Relaxed structures: La3Y2ScO9

In La3Y2ScO9, one Y atom in 4 (site 2 of 2) was replaced by Ti, Zr or Lu. All runs used one cell of 30 atoms, in which the atoms and the lattice relaxed.

La3Y2ScO9 (Cm), relaxed in PBEsol:
{"group": "Cm", "cell": {"a": 19.267, "b": 3.806, "c": 5.924, "beta": 91.82}, "sites": [["La", "2a", 0.1012, 0, 0.2229], ["La", "2a", 0.219, 0, 0.7498], ["La", "2a", 0.2855, 0.5, 0.2499], ["O", "2a", 0.0057, 0, 0.9443], ["O", "2a", 0.0394, 0.5, 0.3442], ["O", "2a", 0.1066, 0, 0.6233], ["O", "2a", 0.156, 0.5, 0.9777], ["O", "2a", 0.2233, 0, 0.3447], ["O", "2a", 0.2853, 0.5, 0.6679], ["O", "2a", 0.3513, 0, 0.0471], ["O", "2a", 0.4018, 0.5, 0.3691], ["O", "2a", 0.4383, 0, 0.6502], ["Sc", "2a", 0.4361, 0, 0.3011], ["Y", "2a", 0.0517, 0.5, 0.7331], ["Y", "2a", 0.399, 0.5, 0.7747]]}

La3Y2ScO9 (Cm), relaxed in r2SCAN:
{"group": "Cm", "cell": {"a": 19.375, "b": 3.834, "c": 6.007, "beta": 92.09}, "sites": [["La", "2a", 0.1006, 0, 0.2222], ["La", "2a", 0.2191, 0, 0.7484], ["La", "2a", 0.2853, 0.5, 0.2509], ["O", "2a", 0.0069, 0, 0.9392], ["O", "2a", 0.0383, 0.5, 0.3434], ["O", "2a", 0.107, 0, 0.6204], ["O", "2a", 0.1556, 0.5, 0.9767], ["O", "2a", 0.2235, 0, 0.3436], ["O", "2a", 0.2855, 0.5, 0.6697], ["O", "2a", 0.3521, 0, 0.0489], ["O", "2a", 0.4019, 0.5, 0.3702], ["O", "2a", 0.4378, 0, 0.6517], ["Sc", "2a", 0.4353, 0, 0.306], ["Y", "2a", 0.0519, 0.5, 0.7316], ["Y", "2a", 0.3994, 0.5, 0.777]]}

La3Y2ScO9 (Cm), relaxed in B3LYP:
{"group": "Cm", "cell": {"a": 19.395, "b": 3.865, "c": 6.16, "beta": 92.95}, "sites": [["La", "2a", 0.2159, 0, 0.7466], ["La", "2a", 0.2803, 0.5, 0.257], ["La", "2a", 0.4009, 0.5, 0.7798], ["O", "2a", 0.0626, 0.5, 0.3438], ["O", "2a", 0.0988, 0, 0.6238], ["O", "2a", 0.1477, 0.5, 0.9432], ["O", "2a", 0.2141, 0, 0.3295], ["O", "2a", 0.2766, 0.5, 0.6559], ["O", "2a", 0.3444, 0, 0.0257], ["O", "2a", 0.3923, 0.5, 0.3877], ["O", "2a", 0.4639, 0, 0.6599], ["O", "2a", 0.4897, 0.5, 0.0725], ["Sc", "2a", 0.067, 0.5, 0.6822], ["Y", "2a", 0.0994, 0, 0.2203], ["Y", "2a", 0.4467, 0, 0.2722]]}

La3Y2ScO9 (Cm), relaxed in HSE06:
{"group": "Cm", "cell": {"a": 19.295, "b": 3.826, "c": 6.028, "beta": 92.31}, "sites": [["La", "2a", 0.1002, 0, 0.2219], ["La", "2a", 0.2191, 0, 0.746], ["La", "2a", 0.285, 0.5, 0.2528], ["O", "2a", 0.0079, 0, 0.9358], ["O", "2a", 0.0379, 0.5, 0.3423], ["O", "2a", 0.1072, 0, 0.6175], ["O", "2a", 0.1556, 0.5, 0.9755], ["O", "2a", 0.2234, 0, 0.344], ["O", "2a", 0.2855, 0.5, 0.6694], ["O", "2a", 0.352, 0, 0.0523], ["O", "2a", 0.4016, 0.5, 0.3722], ["O", "2a", 0.4378, 0, 0.653], ["Sc", "2a", 0.4346, 0, 0.3095], ["Y", "2a", 0.0524, 0.5, 0.7305], ["Y", "2a", 0.3998, 0.5, 0.7774]]}

Ti substituting for Y (site 2 of 2) in La3Y2ScO9 (Cm), 1 in 4, spin-polarized, relaxed in r2SCAN (doubtful: the result may have an error that comes from the set-up or the analysis):
30
Lattice="-0.1559 3.9242 6.0182 0.1471 3.8965 -6.0007 -9.3389 -1.9432 0.2518" pbc="T T T"
La -7.413 1.979 -4.438
La -3.975 3.962 -4.382
O -5.08 1.909 -3.788
O -1.683 4.046 -3.747
O -1.267 1.949 -2.172
O -7.449 2.007 -1.916
O -3.924 3.968 -1.9
Ti -7.93 3.893 -1.611
O -0.506 5.851 -1.577
La -5.09 1.957 -1.386
Y -1.739 4.022 -1.437
Y -8.38 0.012 -1.325
O -0.138 3.315 -0.051
O -6.548 3.908 -0.135
O -6.38 0.008 0.032
O -0.145 0.569 -0.033
O -3.04 1.964 0.311
O -2.821 5.888 0.336
Sc -1.097 1.942 1.266
La -7.608 1.962 1.568
La -4.026 3.877 1.626
Sc -1.326 5.906 1.858
O -5.317 2.02 2.263
O -1.788 3.781 2.253
O -8.68 3.944 2.293
O -8.563 0.003 2.429
O -7.661 1.921 4.113
O -4.068 3.874 4.087
Y -1.88 3.788 4.578
La -5.348 1.971 4.667

Ti substituting for Y (site 2 of 2) in La3Y2ScO9 (Cm), 1 in 4, spin-polarized, relaxed in B3LYP (doubtful: the result may have an error that comes from the set-up or the analysis):
30
Lattice="-0.1996 3.9716 6.1678 0.1881 3.9374 -6.1458 -9.3193 -1.9617 0.3243" pbc="T T T"
La -7.395 2 -4.462
La -3.949 4 -4.442
O -1.636 4.087 -3.85
O -5.083 1.948 -3.781
O -1.231 1.972 -2.245
O -7.4 2.043 -1.908
O -3.888 4.017 -1.943
Ti -7.908 3.937 -1.566
O -0.554 5.912 -1.619
Y -1.695 4.054 -1.524
La -5.026 1.971 -1.372
Y -8.313 0.017 -1.276
O -0.147 0.599 -0.059
O -0.139 3.334 -0.076
O -6.446 3.955 -0.092
O -6.323 -0.001 0.056
O -3.099 1.998 0.379
O -2.922 5.951 0.477
Sc -1.11 1.967 1.261
La -7.634 2.002 1.693
La -4.075 3.924 1.718
Sc -1.363 5.97 1.924
O -1.796 3.832 2.295
O -5.357 2.022 2.401
O -8.679 3.994 2.403
O -8.557 0.011 2.539
O -4.057 3.913 4.203
O -7.658 1.941 4.271
Y -1.864 3.843 4.629
La -5.331 2.004 4.827

Ti substituting for Y (site 2 of 2) in La3Y2ScO9 (Cm), 1 in 4, spin-polarized, relaxed in HSE06 (doubtful: the result may have an error that comes from the set-up or the analysis):
30
Lattice="-0.1669 3.9218 6.0444 0.1547 3.8877 -6.0227 -9.2927 -1.936 0.2677" pbc="T T T"
La -7.381 1.977 -4.428
La -3.947 3.952 -4.381
O -5.073 1.923 -3.759
O -1.67 4.031 -3.773
O -1.242 1.946 -2.189
O -7.383 2.012 -1.917
O -3.911 3.963 -1.92
Ti -7.9 3.889 -1.576
O -0.567 5.838 -1.612
Y -1.728 4.004 -1.461
La -5.045 1.946 -1.37
Y -8.321 0.017 -1.307
O -0.135 3.31 -0.062
O -6.452 3.903 -0.121
O -6.326 0.006 0.033
O -0.143 0.573 -0.044
O -3.052 1.976 0.334
O -2.867 5.877 0.395
Sc -1.09 1.944 1.264
La -7.583 1.973 1.602
La -4.036 3.875 1.655
Sc -1.336 5.894 1.869
O -1.792 3.79 2.249
O -5.314 1.998 2.308
O -8.639 3.943 2.315
O -8.513 0.012 2.442
O -7.607 1.921 4.142
O -4.045 3.87 4.101
Y -1.865 3.791 4.569
La -5.313 1.98 4.705

Zr substituting for Y (site 2 of 2) in La3Y2ScO9 (Cm), 1 in 4, spin-polarized, relaxed in PBEsol:
30
Lattice="-0.0665 3.7632 5.9069 0.0648 3.7599 -5.9049 -9.7282 -1.8786 0.1074" pbc="T T T"
La -7.694 1.849 -4.522
La -4.058 3.758 -4.389
O -5.336 1.931 -3.878
O -1.859 3.765 -3.651
O -7.729 2.038 -2.138
O -1.114 1.884 -1.987
O -1.072 5.639 -2.021
O -4.16 3.764 -1.867
Y -8.647 0.001 -1.521
La -5.524 1.847 -1.477
Zr -8.741 3.763 -1.518
Y -1.957 3.761 -1.262
O -9.583 2.037 -0.232
O -6.78 -0.002 -0.117
O -6.921 3.765 -0.149
O -2.791 1.902 0.332
O -2.81 5.626 0.326
La -7.757 1.916 1.379
La -4.175 3.769 1.555
Sc -1.257 1.89 1.824
Sc -1.239 5.637 1.823
O -5.396 1.834 2.016
O -9.012 0.004 2.16
O -9.004 3.761 2.164
O -1.953 3.759 2.27
O -7.791 1.725 3.759
O -4.166 3.763 4.054
La -5.592 1.916 4.425
Y -1.993 3.763 4.635
O -9.63 1.728 5.662

Zr substituting for Y (site 2 of 2) in La3Y2ScO9 (Cm), 1 in 4, spin-polarized, relaxed in r2SCAN:
30
Lattice="-0.0726 3.7855 5.9872 0.0711 3.7834 -5.9859 -9.8011 -1.8903 0.1184" pbc="T T T"
La -7.758 1.86 -4.582
La -4.077 3.781 -4.452
O -5.362 1.948 -3.947
O -1.874 3.79 -3.687
O -7.784 2.069 -2.183
O -1.126 1.898 -2.006
O -1.073 5.672 -2.037
O -4.187 3.787 -1.871
Y -8.71 0.003 -1.544
La -5.573 1.854 -1.51
Zr -8.803 3.784 -1.535
Y -1.965 3.784 -1.26
O -9.632 2.039 -0.254
O -6.994 3.787 -0.151
O -6.853 -0.001 -0.12
O -2.8 5.653 0.35
O -2.783 1.92 0.353
La -7.828 1.926 1.401
La -4.207 3.79 1.59
Sc -1.278 1.902 1.877
Sc -1.265 5.67 1.883
O -5.428 1.839 2.029
O -9.104 0.003 2.184
O -9.097 3.783 2.199
O -1.975 3.781 2.323
O -7.854 1.716 3.797
O -4.19 3.784 4.147
La -5.648 1.931 4.474
Y -1.999 3.786 4.713
O -9.686 1.749 5.722

Zr substituting for Y (site 2 of 2) in La3Y2ScO9 (Cm), 1 in 4, spin-polarized, relaxed in B3LYP:
30
Lattice="-0.0883 3.8018 6.1333 0.0868 3.7992 -6.1317 -9.8656 -1.8984 0.1462" pbc="T T T"
La -7.824 1.874 -4.7
La -4.09 3.8 -4.534
O -5.38 1.953 -4.048
O -1.903 3.806 -3.72
O -7.81 2.105 -2.288
O -1.063 5.692 -2.054
O -1.138 1.909 -2.018
O -4.21 3.806 -1.883
Y -8.755 0.011 -1.587
La -5.618 1.857 -1.578
Zr -8.833 3.796 -1.554
Y -1.957 3.804 -1.254
O -9.626 2.025 -0.318
O -7.092 3.801 -0.158
O -6.925 0.002 -0.146
O -2.765 1.938 0.429
O -2.77 5.668 0.427
La -7.911 1.928 1.435
La -4.224 3.804 1.667
Sc -1.316 1.908 1.998
Sc -1.314 5.698 2.022
O -5.466 1.85 2.079
O -9.215 0.002 2.209
O -9.204 3.801 2.261
O -2.01 3.797 2.45
O -7.9 1.696 3.843
O -4.221 3.798 4.296
La -5.713 1.944 4.553
Y -1.999 3.797 4.857
O -9.705 1.773 5.81

Zr substituting for Y (site 2 of 2) in La3Y2ScO9 (Cm), 1 in 4, spin-polarized, relaxed in HSE06:
30
Lattice="-0.0746 3.7724 6.0054 0.0729 3.7705 -6.0043 -9.7793 -1.8835 0.1221" pbc="T T T"
La -7.746 1.852 -4.598
La -4.061 3.77 -4.449
O -5.345 1.946 -3.966
O -1.876 3.777 -3.679
O -7.759 2.07 -2.214
O -1.123 1.893 -1.999
O -1.068 5.653 -2.031
O -4.18 3.775 -1.875
Y -8.682 0.002 -1.56
La -5.572 1.844 -1.534
Zr -8.778 3.769 -1.536
Y -1.954 3.773 -1.251
O -9.585 2.035 -0.282
O -6.999 3.773 -0.162
O -6.846 0 -0.137
O -2.763 1.917 0.38
O -2.78 5.63 0.379
La -7.817 1.92 1.403
La -4.198 3.776 1.617
Sc -1.283 1.896 1.91
Sc -1.277 5.651 1.92
O -5.414 1.83 2.029
O -9.096 0.003 2.183
O -9.092 3.769 2.201
O -1.982 3.769 2.355
O -7.83 1.7 3.785
O -4.183 3.771 4.168
La -5.649 1.928 4.469
Y -1.987 3.773 4.738
O -9.643 1.745 5.714

Lu substituting for Y (site 2 of 2) in La3Y2ScO9 (Cm), 1 in 4, relaxed in PBEsol:
30
Lattice="-0.0889 3.7947 5.9161 0.0886 3.7942 -5.9158 -9.6326 -1.8968 0.1466" pbc="T T T"
La -7.619 1.891 -4.491
La -4.062 3.797 -4.377
O -5.276 1.895 -3.803
O -1.837 3.795 -3.695
O -7.561 1.922 -2.11
O -1.155 1.897 -2.041
O -1.121 5.691 -2.048
O -4.107 3.797 -1.896
Lu -8.608 3.794 -1.472
Y -8.615 0.001 -1.446
La -5.404 1.9 -1.403
Y -1.92 3.803 -1.299
O -9.515 1.918 -0.179
O -6.63 0.001 -0.05
O -6.661 3.794 -0.048
O -2.864 1.897 0.333
O -2.854 5.692 0.32
La -7.709 1.904 1.426
La -4.145 3.793 1.544
Sc -1.248 1.896 1.804
Sc -1.25 5.693 1.8
O -5.369 1.9 2.115
O -8.899 0 2.176
O -8.901 3.796 2.19
O -1.922 3.794 2.22
O -7.654 1.874 3.807
O -4.196 3.792 4.018
La -5.498 1.894 4.515
Y -2.009 3.786 4.617
O -9.606 1.877 5.74

Lu substituting for Y (site 2 of 2) in La3Y2ScO9 (Cm), 1 in 4, relaxed in r2SCAN:
30
Lattice="-0.0979 3.8205 5.9933 0.0974 3.8197 -5.9929 -9.6938 -1.9094 0.1621" pbc="T T T"
La -7.673 1.904 -4.543
La -4.079 3.823 -4.422
O -5.3 1.908 -3.854
O -1.842 3.821 -3.733
O -7.602 1.938 -2.145
O -1.167 1.91 -2.058
O -1.129 5.73 -2.064
O -4.125 3.823 -1.902
Y -8.667 0.001 -1.462
Lu -8.659 3.819 -1.487
La -5.44 1.914 -1.423
Y -1.923 3.829 -1.299
O -9.554 1.932 -0.197
O -6.686 0.001 -0.05
O -6.718 3.82 -0.05
O -2.853 5.731 0.339
O -2.864 1.91 0.353
La -7.772 1.917 1.45
La -4.17 3.818 1.577
Sc -1.27 1.909 1.858
Sc -1.273 5.732 1.854
O -5.402 1.913 2.141
O -8.977 0 2.215
O -8.98 3.822 2.229
O -1.935 3.82 2.259
O -7.704 1.883 3.849
O -4.223 3.817 4.089
La -5.544 1.907 4.573
Y -2.021 3.81 4.695
O -9.654 1.89 5.8

Lu substituting for Y (site 2 of 2) in La3Y2ScO9 (Cm), 1 in 4, relaxed in B3LYP:
30
Lattice="-0.1422 3.8526 6.1478 0.1415 3.8514 -6.147 -9.7075 -1.9251 0.2375" pbc="T T T"
La -7.675 1.922 -4.614
La -4.074 3.855 -4.487
O -5.278 1.924 -3.911
O -1.831 3.853 -3.776
O -7.575 1.951 -2.198
O -1.165 1.926 -2.073
O -1.132 5.778 -2.081
O -4.11 3.855 -1.914
Y -8.641 0.001 -1.462
La -5.423 1.929 -1.452
Lu -8.633 3.852 -1.478
Y -1.894 3.86 -1.3
O -9.497 1.94 -0.21
O -6.693 0 -0.016
O -6.722 3.853 -0.014
O -2.868 1.926 0.433
O -2.853 5.78 0.419
La -7.819 1.932 1.533
La -4.21 3.85 1.666
Sc -1.331 1.925 1.989
Sc -1.336 5.78 1.99
O -5.426 1.929 2.238
O -9.048 0 2.313
O -9.051 3.854 2.328
O -1.968 3.852 2.37
O -7.722 1.903 3.95
O -4.252 3.849 4.229
La -5.572 1.924 4.698
Y -2.036 3.843 4.848
O -9.639 1.914 5.94

Lu substituting for Y (site 2 of 2) in La3Y2ScO9 (Cm), 1 in 4, relaxed in HSE06:
30
Lattice="-0.1101 3.8148 6.0172 0.1098 3.8144 -6.0169 -9.6532 -1.9069 0.1833" pbc="T T T"
La -7.637 1.903 -4.546
La -4.06 3.817 -4.418
O -5.269 1.905 -3.855
O -1.832 3.815 -3.731
O -7.554 1.928 -2.159
O -1.161 1.907 -2.055
O -1.132 5.722 -2.062
O -4.105 3.817 -1.904
Y -8.617 0.001 -1.458
Lu -8.611 3.814 -1.475
La -5.411 1.91 -1.431
Y -1.905 3.822 -1.296
O -9.491 1.924 -0.204
O -6.655 0.001 -0.04
O -6.682 3.815 -0.039
O -2.855 1.907 0.38
O -2.844 5.723 0.369
La -7.748 1.913 1.472
La -4.164 3.813 1.605
Sc -1.285 1.906 1.891
Sc -1.288 5.723 1.889
O -8.955 0 2.232
O -5.384 1.91 2.164
O -8.957 3.816 2.245
O -1.938 3.814 2.285
O -7.667 1.887 3.859
O -4.214 3.812 4.111
La -5.526 1.905 4.588
Y -2.015 3.807 4.721
O -9.603 1.892 5.816
